Monoclinic Cu8Al3 from first principles

The starting structure is a calculated one from the Alexandria database (agm005536465).

Method
We optimised the atoms and lattice with plane-wave r2SCAN, keeping the symmetry. For comparison we relaxed it with PBEsol, the machine-learned potential SevenNet-0 and the hybrid HSE06.

Computing times, on virtual CPUs of a shared AMD EPYC server
Method | k-points | One run
r2SCAN | 10×10×4 | 57 s on 2 CPUs
PBEsol | 10×10×4 | 78 s on 1 CPU
r2SCAN+SOC | 10×10×4 | 97 s on 4 CPUs
HSE06 | 10×10×4 | 65 s on 12 CPUs
SevenNet-0 | n/a | under 1 s on 1 CPU
One run is the wall time to compute the 11-atom cell from scratch, at fixed geometry with those k-points, plus any analysis of its bands, orbitals and charges, which differs between methods.

HSE06 tends to make a metal's bands too wide and its moments too large, so a GGA is often nearer to measurement. The density of states is a broadened average over interpolated bands, and can be 20% or more from the value at the Fermi level itself. The k-mesh alone can make changes of about 3% in the density of states, so its trend here is hardly resolved.

Structure
The crystal is monoclinic (C2/m). Its primitive cell in fractional coordinates:
a, b, c = 4.494, 4.494, 9.394 Å; α, β, γ = 103.59°, 103.59°, 46.66°
Al 0 0 0
Al 0.0984 0.0984 0.6421
Al 0.9016 0.9016 0.3579
Cu 0.1782 0.1782 0.2713
Cu 0.8218 0.8218 0.7287
Cu 0.2735 0.2735 0.91
Cu 0.7265 0.7265 0.09
Cu 0.3664 0.3664 0.5462
Cu 0.6336 0.6336 0.4538
Cu 0.4537 0.4537 0.1808
Cu 0.5463 0.5463 0.8192

Properties
Property | Method and value
Formation energy (eV/atom) | r2SCAN gives −0.204, PBEsol gives −0.205, SevenNet-0 gives −0.205, HSE06 gives −0.199
Bulk modulus (GPa) | PBEsol gives 151, SevenNet-0 gives 128
Density of states within 0.4 eV of E_F (states/eV per atom) | r2SCAN gives 0.26, PBEsol gives 0.28, HSE06 gives 0.21

The force field EAM has no result, as it relaxes the crystal to another structure.

Stability
At 0 K, PBEsol finds no imaginary vibration at the zone centre.